Computed properties of Ir2PtNi (Pmmm)

Ir2PtNi was modelled from Ru2PtNi (Pmmm; itself made from RuPt by substitution) by replacing Ru by Ir.

The geometry is from r2SCAN (VASP, 450 eV cutoff) under symmetry constraints. Single-point runs followed with LDA (GPAW). Values from the machine-learned potential PET-OMat-S follow a separate relaxation.

Computing times, on virtual CPUs of a shared AMD EPYC server
Method | k-points | One run
r2SCAN (VASP) | 14×10×7 | not given
r2SCAN (GPAW) | 14×10×7 | 3.2 min on 8 CPUs
LDA (GPAW) | 14×10×7 | 2.7 min on 4 CPUs
revTPSS (VASP) | 14×10×7 | not given
PET-OMat-S | n/a | under 1 s on 1 CPU
One run is the wall time to compute the 4-atom cell from scratch, at fixed geometry with those k-points, plus any analysis of its bands, orbitals and charges, which differs between methods.

The properties listed below are for a state with no moment on Ni. The Fermi velocity is from interpolated bands, which at times puts it 10 to 20% too low. The density of states is a broadened average over interpolated bands, and can be 20% or more from the value at the Fermi level itself.

The crystal is orthorhombic (Pmmm). Its primitive cell in POSCAR format:
Ir2PtNi
1.0
2.719 0 0
0 3.7232 0
0 0 5.415
Ni Ir Pt
1 2 1
Direct
0.5 0.5 0.5
0 0 0.7375
0 0 0.2625
0.5 0.5 0

Property | r2SCAN | PET-OMat-S | LDA
Formation energy (eV/atom) | 0.087 | 0.066 | n/a
Volume per atom (Å³) | 13.70 | 13.94 | n/a
Bulk modulus (GPa) | n/a | 278 | n/a
Density of states at E_F (states/eV per atom) | 1.19 | n/a | 1.31
Mean Fermi velocity (10⁵ m/s) | 3.2 | n/a | 3.0

It has no band gap in r2SCAN, and the states at the Fermi level are mainly Ir d and Ni d.

At 0 K, PET-OMat-S finds no imaginary vibration in a supercell of 64 atoms. In r2SCAN it is unstable against its elements.